Tetragonal MgTiNi2Sb2 from first principles

The starting structure is a calculated one from the Open Quantum Materials Database.

We optimised the atoms and lattice with plane-wave r2SCAN in our DFT code, keeping the symmetry. For comparison we relaxed it with PBEsol (our DFT code), the machine-learned potential PET-OMat-S and the hybrid HSE06 (our DFT code).

Computing times, on virtual CPUs of a shared Intel Xeon server
Method | k-points | One run
r2SCAN (our DFT code) | 6×6×6 | 94 s on 2 CPUs
r2SCAN (VASP) | 6×6×6 | not given
PBEsol (our DFT code) | 6×6×6 | 69 s on 2 CPUs
r2SCAN+rVV10 (our DFT code) | 6×6×6 | 3.9 min on 2 CPUs
MGGAC (VASP) | 6×6×6 | not given
HSE06 (our DFT code) | 2×2×2 | 95 s on 1 CPU
PET-OMat-S | n/a | under 1 s on 1 CPU
One run is the wall time to compute the 12-atom cell from scratch, at fixed geometry with those k-points, plus any analysis of its bands, orbitals and charges, which differs between methods. Semilocal runs correct the energies, forces and stresses of HSE06 (our DFT code) for a coarse k-mesh, and a single run's time leaves them out.

The properties listed below are for a state with no moment on Ni.

The crystal is tetragonal (I-42d). Its primitive cell in POSCAR format:
MgTiNi2Sb2
1.0
-2.9762 -2.9762 5.9654
2.9762 2.9762 5.9654
-2.9762 2.9762 -5.9654
Mg Ti Ni Sb
2 2 4 4
Direct
0.25 0.75 0.5
0 0 0
0.75 0.25 0.5
0.5 0.5 0
0.125 0.6061 0.9811
0.3939 0.375 0.5189
0.625 0.1439 0.0189
0.8561 0.875 0.4811
0.4968 0.9968 0.5
0.0032 0.5032 0.5
0.7532 0.7532 0
0.2468 0.2468 0

Method | Formation energy (eV/atom) | Bulk modulus (GPa) | Shear modulus (GPa)
r2SCAN | −0.622 | n/a | n/a
PBEsol | −0.589 | 117 | 70
PET-OMat-S | −0.528 | 104 | 59
HSE06 | −0.678 | n/a | n/a

At 0 K, PBEsol finds no imaginary vibration at the zone centre.